Co4Ag3Al7 (P3m1)

This crystal was built from Co4Cu3Al7 (P3m1; itself made from Al by substitution) by replacing Cu by Ag.

How was it computed?
PBE: plane-wave DFT, gave the structure
SevenNet-l3i5: machine-learned potential, relaxed for itself
r2SCAN: meta-GGA DFT, at the PBE geometry

Computing times, on virtual CPUs of a shared Intel Xeon (Granite Rapids) server
Method | k-points | One run
PBE | 14×14×1 | 2.1 min on 4 CPUs
r2SCAN | 14×14×1 | 3.7 min on 2 CPUs
SevenNet-l3i5 | n/a | 1 s on 1 CPU
One run is the wall time to compute the 14-atom cell from scratch, at fixed geometry with those k-points, plus any analysis of its bands, orbitals and charges, which differs between methods.

Bulk Co4Ag3Al7 was computed with parallel spins. At its relaxed geometry under PBE, one antiparallel start ends about 40 meV per magnetic atom higher, and no other order was tried.

What does the calculation predict?
Method | Formation energy (eV/atom) | Spin moment per atom (μB) | Volume per atom (Å³) | Bulk modulus (GPa)
PBE | −0.060 | 0.23 | 14.52 | n/a
SevenNet-l3i5 | −0.057 | n/a | 14.79 | 123
r2SCAN | n/a | 0.32 | n/a | n/a

It has no band gap in PBE, and the states at the Fermi level are mainly Co d.

What is known of its stability?
At 0 K, SevenNet-l3i5 finds it unstable, with imaginary vibration in a supercell of 56 atoms (down to 83i cm⁻¹).

Where are the atoms?
data_Co4Ag3Al7
_symmetry_space_group_name_H-M 'P3m1'
_symmetry_Int_Tables_number 156
_cell_length_a 2.825
_cell_length_b 2.825
_cell_length_c 29.397
_cell_angle_alpha 90
_cell_angle_beta 90
_cell_angle_gamma 120
loop_
_atom_site_label
_atom_site_fract_x
_atom_site_fract_y
_atom_site_fract_z
Al1 0.3333 0.6667 0.0952
Al2 0 0 0.0166
Al3 0.3333 0.6667 0.3941
Al4 0.3333 0.6667 0.6892
Al5 0 0 0.6092
Al6 0.3333 0.6667 0.8133
Al7 0 0 0.893
Co1 0 0 0.3329
Co2 0.3333 0.6667 0.5477
Co3 0 0 0.7512
Co4 0.3333 0.6667 0.9551
Ag1 0.3333 0.6667 0.2576
Ag2 0 0 0.1729
Ag3 0 0 0.4719